Relaxed structures: HfZr2TiN2

In HfZr2TiN2, one N atom in 8 (next to 2 Hf, 2 Ti and 2 Zr) was replaced by B or O. All runs used one cell of 24 atoms, in which the atoms and the lattice relaxed.

B substituting for N (next to 2 Hf, 2 Ti and 2 Zr) in HfZr2TiN2 (Amm2), 1 in 8, relaxed in PBEsol (VASP):
{"group": "Imm2", "cell": {"a": 7.658, "b": 12.937, "c": 7.221}, "sites": [["B", "2a", 0, 0, 0.5277], ["Hf", "4d", 0, 0.1294, 0.2962], ["Hf", "4d", 0, 0.3757, 0.2979], ["N", "2b", 0, 0.5, 0.5115], ["N", "4d", 0, 0.124, 0.9922], ["N", "4d", 0, 0.2529, 0.5089], ["N", "4d", 0, 0.3726, 0.992], ["Ti", "4d", 0, 0.1368, 0.7054], ["Ti", "4d", 0, 0.3754, 0.7003], ["Zr", "4c", 0.1988, 0.5, 0.9956], ["Zr", "4c", 0.2052, 0, 0.9948], ["Zr", "8e", 0.2055, 0.2493, 0.9986]]}

O substituting for N (next to 2 Hf, 2 Ti and 2 Zr) in HfZr2TiN2 (Amm2), 1 in 8, relaxed in PBEsol (VASP):
{"group": "Imm2", "cell": {"a": 7.622, "b": 12.783, "c": 7.209}, "sites": [["Hf", "4d", 0, 0.1259, 0.7039], ["Hf", "4d", 0, 0.3748, 0.7016], ["N", "2b", 0, 0.5, 0.488], ["N", "4d", 0, 0.1259, 0.0076], ["N", "4d", 0, 0.2503, 0.4881], ["N", "4d", 0, 0.3761, 0.0082], ["O", "2a", 0, 0, 0.4893], ["Ti", "4d", 0, 0.1262, 0.2965], ["Ti", "4d", 0, 0.3746, 0.2995], ["Zr", "4c", 0.2054, 0, 0.0012], ["Zr", "4c", 0.2054, 0.5, 0.0014], ["Zr", "8e", 0.2061, 0.2508, 0.0016]]}
